Relaxed structures: Cu2CdGeSe2Te2

In Cu2CdGeSe2Te2, one Ge atom in 4 was replaced by Fe or Ga. All runs used one cell of 32 atoms, in which the atoms and the lattice relaxed.

Cu2CdGeSe2Te2 (C2), relaxed in r2SCAN+rVV10:
{"group": "C2", "cell": {"a": 12.822, "b": 5.959, "c": 5.945, "beta": 116.68}, "sites": [["Cd", "2a", 0, 0.4891, 0], ["Cu", "4c", 0.2498, 0.9958, 0.2764], ["Ge", "2b", 0, 0.0258, 0.5], ["Se", "4c", 0.1335, 0.2389, 0.3968], ["Te", "4c", 0.1403, 0.7718, 0.8701]]}

Fe substituting for Ge in Cu2CdGeSe2Te2 (C2), 1 in 4, spin-polarized, relaxed in r2SCAN:
32
Lattice="-2.6889 5.9524 5.3136 -2.6889 -5.9524 5.3136 12.9512 0 0.0278" pbc="T T T"
Cu 2.484 -0.007 1.498
Se 0.645 1.427 2.118
Se 7.13 -1.583 2.158
Fe 5.131 -2.785 2.671
Ge -1.344 0.137 2.657
Se 3.132 -1.583 3.184
Se 9.617 1.427 3.224
Cu 7.778 -0.007 3.843
Cu 1.292 -2.967 3.862
Cu 1.317 2.945 3.865
Te 5.911 -4.311 4.604
Te -0.566 -1.38 4.646
Te 5.93 1.604 4.645
Te -0.506 4.594 4.638
Cd 10.221 -3.058 5.333
Cd 3.722 -0.082 5.271
Cd -2.647 2.895 5.322
Cd 3.851 5.871 5.384
Te 1.643 -4.349 6.01
Te 8.08 -1.359 6.017
Te 8.14 4.573 6.009
Te 1.662 1.642 6.051
Cu 6.257 -3.008 6.79
Cu -0.169 -0.004 6.775
Cu 6.282 2.986 6.793
Se 4.43 -1.544 7.43
Se -2.017 1.412 7.447
Ge 2.442 -2.827 7.984
Ge -4.033 0.141 7.97
Se 0.455 -1.544 8.538
Se 6.902 1.412 8.521
Cu 5.054 -0.004 9.193

Fe substituting for Ge in Cu2CdGeSe2Te2 (C2), 1 in 4, spin-polarized, relaxed in PBEsol:
32
Lattice="-2.6693 5.8895 5.2658 -2.6693 -5.8895 5.2658 12.8376 0 0.0178" pbc="T T T"
Cd 6.491 -0.07 0.079
Cu 2.462 -0.027 1.486
Se 7.052 -1.589 2.138
Se 0.677 1.418 2.101
Fe 5.084 -2.751 2.642
Ge -1.335 0.143 2.633
Se 3.116 -1.589 3.146
Se 9.492 1.418 3.182
Cu 1.287 -2.947 3.813
Cu 7.706 -0.027 3.798
Cu 1.314 2.909 3.833
Te 5.854 -4.244 4.528
Te -0.533 -1.371 4.615
Te 5.888 1.572 4.609
Te -0.493 4.526 4.605
Cd 3.677 -0.07 5.205
Cd 10.147 -3.012 5.287
Cd -2.648 2.877 5.263
Te 1.611 -4.317 5.941
Te 7.992 -1.363 5.944
Te 8.032 4.518 5.934
Te 1.645 1.645 6.021
Cu 6.185 -2.981 6.716
Cu -0.165 -0.004 6.717
Cu 6.212 2.942 6.736
Se 4.405 -1.508 7.34
Se -1.978 1.411 7.358
Ge 2.415 -2.788 7.908
Ge -4.004 0.149 7.899
Se 0.424 -1.508 8.475
Se 6.808 1.411 8.457
Cu 4.995 -0.004 9.098

Fe substituting for Ge in Cu2CdGeSe2Te2 (C2), 1 in 4, spin-polarized, relaxed in r2SCAN+rVV10:
32
Lattice="-2.6761 5.9228 5.2856 -2.6761 -5.9228 5.2856 12.8802 0 0.0228" pbc="T T T"
Cu 2.466 -0.008 1.489
Se 7.094 -1.576 2.144
Se 0.644 1.423 2.104
Ge -1.338 0.139 2.643
Fe 5.102 -2.768 2.654
Se 3.11 -1.576 3.164
Se 9.56 1.423 3.205
Cu 1.284 -2.957 3.838
Cu 7.738 -0.008 3.82
Cu 1.312 2.927 3.842
Te 5.88 -4.29 4.575
Te -0.561 -1.376 4.621
Te 5.899 1.594 4.618
Te -0.499 4.57 4.612
Cd 3.701 -0.08 5.239
Cd 10.159 -3.038 5.3
Cd -2.631 2.885 5.294
Cd 3.827 5.843 5.355
Te 1.629 -4.329 5.976
Te 8.027 -1.352 5.982
Te 1.648 1.632 6.019
Te 8.089 4.547 5.973
Cu -0.173 -0.009 6.739
Cu 6.216 -2.996 6.752
Cu 6.244 2.966 6.756
Se 4.406 -1.533 7.384
Se -2.004 1.406 7.404
Ge 2.426 -2.809 7.94
Ge -4.014 0.143 7.928
Se 0.446 -1.533 8.495
Se 6.856 1.406 8.475
Cu 5.025 -0.009 9.141

Ga substituting for Ge in Cu2CdGeSe2Te2 (C2), 1 in 4, relaxed in r2SCAN:
32
Lattice="-2.6832 5.9691 5.3125 -2.6832 -5.9691 5.3125 12.957 0 0.0445" pbc="T T T"
Cu 2.494 -0.003 1.49
Se 7.139 -1.554 2.147
Se 0.643 1.427 2.103
Ga 5.137 -2.826 2.679
Ge -1.342 0.133 2.656
Se 3.135 -1.554 3.21
Se 9.631 1.427 3.254
Cu 1.313 2.962 3.846
Cu 1.309 -2.982 3.857
Cu 7.779 -0.003 3.867
Te -0.56 -1.392 4.639
Te -0.499 4.61 4.633
Te 5.937 -4.341 4.657
Te 5.945 1.615 4.659
Cd 10.229 -3.062 5.341
Cd 3.752 -0.076 5.31
Cd -2.638 2.907 5.328
Cd 3.839 5.893 5.36
Te 1.645 -4.354 6.01
Te 8.09 -1.359 6.036
Te 1.654 1.628 6.013
Te 8.15 4.577 6.031
Cu 6.278 -3.007 6.823
Cu -0.167 -0.009 6.777
Cu 6.282 2.987 6.813
Se -2.003 1.413 7.448
Se 4.449 -1.555 7.454
Ge 2.454 -2.837 7.991
Ge -4.025 0.15 7.969
Se 0.459 -1.555 8.528
Se 6.911 1.413 8.534
Cu 5.074 -0.009 9.205

Ga substituting for Ge in Cu2CdGeSe2Te2 (C2), 1 in 4, relaxed in PBEsol:
32
Lattice="-2.6633 5.9189 5.2695 -2.6633 -5.9189 5.2695 12.856 0 0.0415" pbc="T T T"
Cu 2.471 -0.012 1.48
Se 7.1 -1.532 2.117
Se 0.663 1.425 2.074
Ge -1.332 0.137 2.635
Ga 5.096 -2.795 2.656
Se 3.092 -1.532 3.194
Se 9.53 1.425 3.237
Cu 1.299 -2.966 3.818
Cu 7.722 -0.012 3.831
Cu 1.303 2.928 3.806
Te 5.905 -4.311 4.626
Te -0.541 -1.394 4.611
Te 5.915 1.592 4.631
Te -0.478 4.561 4.604
Cd 10.146 -3.024 5.296
Cd 3.728 -0.062 5.27
Cd -2.617 2.895 5.285
Cd 3.802 5.857 5.311
Te 1.614 -4.327 5.949
Te 8.008 -1.358 5.976
Te 1.625 1.608 5.955
Te 8.07 4.525 5.969
Cu -0.167 -0.02 6.723
Cu 6.226 -2.991 6.775
Cu 6.23 2.953 6.762
Se 4.439 -1.531 7.382
Se -1.96 1.41 7.375
Ge 2.433 -2.806 7.925
Ge -3.995 0.159 7.904
Se 0.427 -1.531 8.468
Se 6.826 1.41 8.475
Cu 5.034 -0.02 9.127

Ga substituting for Ge in Cu2CdGeSe2Te2 (C2), 1 in 4, relaxed in r2SCAN+rVV10:
32
Lattice="-2.6701 5.9405 5.2855 -2.6701 -5.9405 5.2855 12.8827 0 0.0384" pbc="T T T"
Cu 2.476 -0.005 1.483
Se 7.1 -1.545 2.13
Se 0.641 1.422 2.088
Ge -1.335 0.134 2.643
Ga 5.106 -2.809 2.662
Se 3.112 -1.545 3.194
Se 9.571 1.422 3.236
Cu 1.3 -2.97 3.834
Cu 7.736 -0.005 3.841
Cu 1.305 2.944 3.82
Te 5.905 -4.321 4.63
Te -0.556 -1.388 4.616
Te 5.913 1.606 4.633
Te -0.493 4.587 4.609
Cd 10.164 -3.044 5.307
Cd 3.729 -0.072 5.281
Cd -2.621 2.896 5.302
Cd 3.813 5.868 5.328
Te 1.629 -4.335 5.976
Te 8.035 -1.354 6
Te 1.638 1.62 5.979
Te 8.099 4.552 5.994
Cu -0.17 -0.013 6.742
Cu 6.237 -2.996 6.789
Cu 6.242 2.97 6.776
Se 4.424 -1.546 7.41
Se -1.989 1.407 7.407
Ge 2.436 -2.821 7.947
Ge -4.005 0.153 7.928
Se 0.448 -1.546 8.485
Se 6.862 1.407 8.487
Cu 5.042 -0.013 9.153
